FeCo4AgGa2 (P4/mmm)

FeCo4AgGa2 was derived from FeRh4CuGa2 (P4/mmm) by replacing Cu by Ag, then replacing Rh by Co.

Method
VASP relaxed the cell in PBEsol, with PBE PAW potentials (Fe, Co, Ga_d, Ag), a 450 eV cutoff, Gaussian smearing of 0.1 eV. A copy was also relaxed with the machine-learned potential MACE-MPA-0.

Computing times, on virtual CPUs of a shared AMD EPYC server
Method | k-points | One run
PBEsol (VASP) | 9×9×6 | not given
r2SCAN (VASP) | 9×9×6 | not given
SCAN+rVV10 (VASP) | 9×9×6 | not given
MACE-MPA-0 | n/a | under 1 s on 1 CPU
PBEsol+DMFT (w2dynamics) | 10×10×8 | 14 min on 8 CPUs
One run is the wall time to compute the 8-atom cell from scratch, at fixed geometry with those k-points, plus any analysis of its bands, orbitals and charges, which differs between methods. DMFT's k-points and times are for primitive cells, which can have fewer atoms, and one run covers its bands and all the iterations of its loop.

The anisotropy is the energy with the spins across an axis, as a mean over such directions, less that with them along it. Here that axis is the crystal's main axis of symmetry. It is the spin-orbit part alone, with no dipolar or shape energy, for a perfectly ordered crystal at 0 K, from the magnetic force theorem on a finer k-mesh than the one listed (in the first method, 16×16×11). In tests on 17 metals, PBEsol gave the measured sign for 16, but came within a factor of two for only 10. Bulk FeCo4AgGa2 was computed with parallel spins. At its relaxed geometry under PBEsol, one antiparallel start ends about 15 meV per magnetic atom higher, and no other order was tried.

Properties
Property | PBEsol | MACE-MPA-0
Formation energy (eV/atom) | −0.046 | −0.030
Spin moment per atom (μB) | 0.76 | n/a
Volume per atom (Å³) | 11.83 | 12.57
Magnetocrystalline anisotropy (positive for an easy axis), in meV/atom | −0.030 | n/a

It has no band gap in PBEsol, and the states at the Fermi level are mainly Co d. r2SCAN in the program VASP disagrees on the spin moment per atom, giving 0.99 μB. Dynamical mean-field theory (PBEsol+DMFT in w2dynamics; U = 7.3 eV and J = 0.88 eV on Co d; U = 6.6 eV and J = 0.82 eV on Fe d) describes the paramagnet at 600 K. Such results depend on U and J. The paramagnet is a metal whose carriers scatter off the localised d electrons of Fe, so no mass enhancement is given. It has unscreened d moments of up to 2.5 μB.

Stability
At 0 K, MACE-MPA-0 finds no imaginary vibration in a supercell of 64 atoms.

Structure
data_FeCo4AgGa2
_symmetry_space_group_name_H-M 'P4/mmm'
_symmetry_Int_Tables_number 123
_cell_length_a 3.968
_cell_length_b 3.968
_cell_length_c 6.011
_cell_angle_alpha 90
_cell_angle_beta 90
_cell_angle_gamma 90
loop_
_atom_site_label
_atom_site_fract_x
_atom_site_fract_y
_atom_site_fract_z
Fe1 0 0 0
Ag1 0.5 0.5 0.5
Ga1 0 0 0.5
Ga2 0.5 0.5 0
Co1 0 0.5 0.2296